Relaxed structures: Zr3AlO

Biaxial strain was applied to Zr3AlO in the (001) plane. Positive strain is tensile. Indices refer to the conventional cell of the ordered crystal (Cmcm). The atoms and the rest of the lattice relaxed, so that the only stress is the imposed one.

Zr3AlO (Cmcm), relaxed in PBEsol:
{"group": "Cmcm", "cell": {"a": 3.368, "b": 11.278, "c": 8.869}, "sites": [["Al", "4c", 0, 0.2538, 0.75], ["O", "4a", 0, 0, 0], ["Zr", "4c", 0, 0.0449, 0.25], ["Zr", "8f", 0, 0.3689, 0.0432]]}

Zr3AlO (Cmcm), relaxed in HSE06:
{"group": "Cmcm", "cell": {"a": 3.363, "b": 11.421, "c": 8.886}, "sites": [["Al", "4c", 0, 0.2557, 0.25], ["O", "4a", 0, 0, 0], ["Zr", "4c", 0, 0.0461, 0.75], ["Zr", "8f", 0, 0.3674, 0.5457]]}

Zr3AlO (Cmcm), relaxed in HSE12:
{"group": "Cmcm", "cell": {"a": 3.354, "b": 11.431, "c": 8.876}, "sites": [["Al", "4c", 0, 0.2562, 0.25], ["O", "4a", 0, 0, 0], ["Zr", "4c", 0, 0.0462, 0.75], ["Zr", "8f", 0, 0.367, 0.5461]]}

Zr3AlO (Cmcm), +0.5% biaxial strain in the (001) plane, relaxed in r2SCAN:
{"group": "Cmcm", "cell": {"a": 3.407, "b": 11.486, "c": 8.868}, "sites": [["Al", "4c", 0, 0.2558, 0.25], ["O", "4a", 0, 0, 0], ["Zr", "4c", 0, 0.0472, 0.75], ["Zr", "8f", 0, 0.3675, 0.5468]]}

Zr3AlO (Cmcm), +0.5% biaxial strain in the (001) plane, relaxed in PBEsol:
{"group": "Cmcm", "cell": {"a": 3.385, "b": 11.334, "c": 8.833}, "sites": [["Al", "4c", 0, 0.2542, 0.75], ["O", "4a", 0, 0, 0], ["Zr", "4c", 0, 0.0457, 0.25], ["Zr", "8f", 0, 0.3691, 0.0442]]}

Zr3AlO (Cmcm), +0.5% biaxial strain in the (001) plane, relaxed in HSE06:
{"group": "Cmcm", "cell": {"a": 3.38, "b": 11.474, "c": 8.851}, "sites": [["Al", "4c", 0, 0.2561, 0.25], ["O", "4a", 0, 0, 0], ["Zr", "4c", 0, 0.0468, 0.75], ["Zr", "8f", 0, 0.3675, 0.5466]]}

Zr3AlO (Cmcm), +0.5% biaxial strain in the (001) plane, relaxed in HSE12:
{"group": "Cmcm", "cell": {"a": 3.372, "b": 11.482, "c": 8.842}, "sites": [["Al", "4c", 0, 0.2565, 0.25], ["O", "4a", 0, 0, 0], ["Zr", "4c", 0, 0.0469, 0.75], ["Zr", "8f", 0, 0.3671, 0.547]]}

Zr3AlO (Cmcm), +1% biaxial strain in the (001) plane, relaxed in r2SCAN:
{"group": "Cmcm", "cell": {"a": 3.424, "b": 11.543, "c": 8.834}, "sites": [["Al", "4c", 0, 0.2562, 0.75], ["O", "4a", 0, 0, 0], ["Zr", "4c", 0, 0.048, 0.25], ["Zr", "8f", 0, 0.3677, 0.0476]]}

Zr3AlO (Cmcm), +1% biaxial strain in the (001) plane, relaxed in PBEsol:
{"group": "Cmcm", "cell": {"a": 3.402, "b": 11.391, "c": 8.797}, "sites": [["Al", "4c", 0, 0.2545, 0.25], ["O", "4a", 0, 0, 0], ["Zr", "4c", 0, 0.0465, 0.75], ["Zr", "8f", 0, 0.3694, 0.5451]]}

Zr3AlO (Cmcm), +1% biaxial strain in the (001) plane, relaxed in HSE06:
{"group": "Cmcm", "cell": {"a": 3.397, "b": 11.531, "c": 8.817}, "sites": [["Al", "4c", 0, 0.2565, 0.25], ["O", "4a", 0, 0, 0], ["Zr", "4c", 0, 0.0476, 0.75], ["Zr", "8f", 0, 0.3677, 0.5475]]}

Zr3AlO (Cmcm), +1% biaxial strain in the (001) plane, relaxed in HSE12:
{"group": "Cmcm", "cell": {"a": 3.389, "b": 11.539, "c": 8.808}, "sites": [["Al", "4c", 0, 0.2569, 0.25], ["O", "4a", 0, 0, 0], ["Zr", "4c", 0, 0.0477, 0.75], ["Zr", "8f", 0, 0.3673, 0.548]]}

Zr3AlO (Cmcm), +1.5% biaxial strain in the (001) plane, relaxed in r2SCAN:
{"group": "Cmcm", "cell": {"a": 3.441, "b": 11.6, "c": 8.8}, "sites": [["Al", "4c", 0, 0.2566, 0.25], ["O", "4a", 0, 0, 0], ["Zr", "4c", 0, 0.0487, 0.75], ["Zr", "8f", 0, 0.3679, 0.5484]]}

Zr3AlO (Cmcm), +1.5% biaxial strain in the (001) plane, relaxed in PBEsol:
{"group": "Cmcm", "cell": {"a": 3.419, "b": 11.447, "c": 8.762}, "sites": [["Al", "4c", 0, 0.2549, 0.25], ["O", "4a", 0, 0, 0], ["Zr", "4c", 0, 0.0473, 0.75], ["Zr", "8f", 0, 0.3697, 0.546]]}

Zr3AlO (Cmcm), +1.5% biaxial strain in the (001) plane, relaxed in HSE06:
{"group": "Cmcm", "cell": {"a": 3.414, "b": 11.589, "c": 8.783}, "sites": [["Al", "4c", 0, 0.2569, 0.25], ["O", "4a", 0, 0, 0], ["Zr", "4c", 0, 0.0483, 0.75], ["Zr", "8f", 0, 0.3679, 0.5484]]}

Zr3AlO (Cmcm), +1.5% biaxial strain in the (001) plane, relaxed in HSE12:
{"group": "Cmcm", "cell": {"a": 3.405, "b": 11.596, "c": 8.774}, "sites": [["Al", "4c", 0, 0.2572, 0.75], ["O", "4a", 0, 0, 0], ["Zr", "4c", 0, 0.0484, 0.25], ["Zr", "8f", 0, 0.3675, 0.0489]]}

Zr3AlO (Cmcm), +1.5% biaxial strain in the (001) plane, other dimensions held, relaxed in r2SCAN:
{"group": "Cmcm", "cell": {"a": 3.441, "b": 11.6, "c": 8.901}, "sites": [["Al", "4c", 0, 0.2561, 0.25], ["O", "4a", 0, 0, 0], ["Zr", "4c", 0, 0.0476, 0.75], ["Zr", "8f", 0, 0.3679, 0.5471]]}

Zr3AlO (Cmcm), +1.5% biaxial strain in the (001) plane, other dimensions held, relaxed in PBEsol:
{"group": "Cmcm", "cell": {"a": 3.419, "b": 11.447, "c": 8.869}, "sites": [["Al", "4c", 0, 0.2542, 0.25], ["O", "4a", 0, 0, 0], ["Zr", "4c", 0, 0.0459, 0.75], ["Zr", "8f", 0, 0.3698, 0.5443]]}

Zr3AlO (Cmcm), +1.5% biaxial strain in the (001) plane, other dimensions held, relaxed in HSE06:
{"group": "Cmcm", "cell": {"a": 3.414, "b": 11.589, "c": 8.886}, "sites": [["Al", "4c", 0, 0.2564, 0.25], ["O", "4a", 0, 0, 0], ["Zr", "4c", 0, 0.0471, 0.75], ["Zr", "8f", 0, 0.3679, 0.5469]]}

Zr3AlO (Cmcm), +1.5% biaxial strain in the (001) plane, other dimensions held, relaxed in HSE12:
{"group": "Cmcm", "cell": {"a": 3.405, "b": 11.596, "c": 8.877}, "sites": [["Al", "4c", 0, 0.2568, 0.75], ["O", "4a", 0, 0, 0], ["Zr", "4c", 0, 0.0472, 0.25], ["Zr", "8f", 0, 0.3675, 0.0474]]}
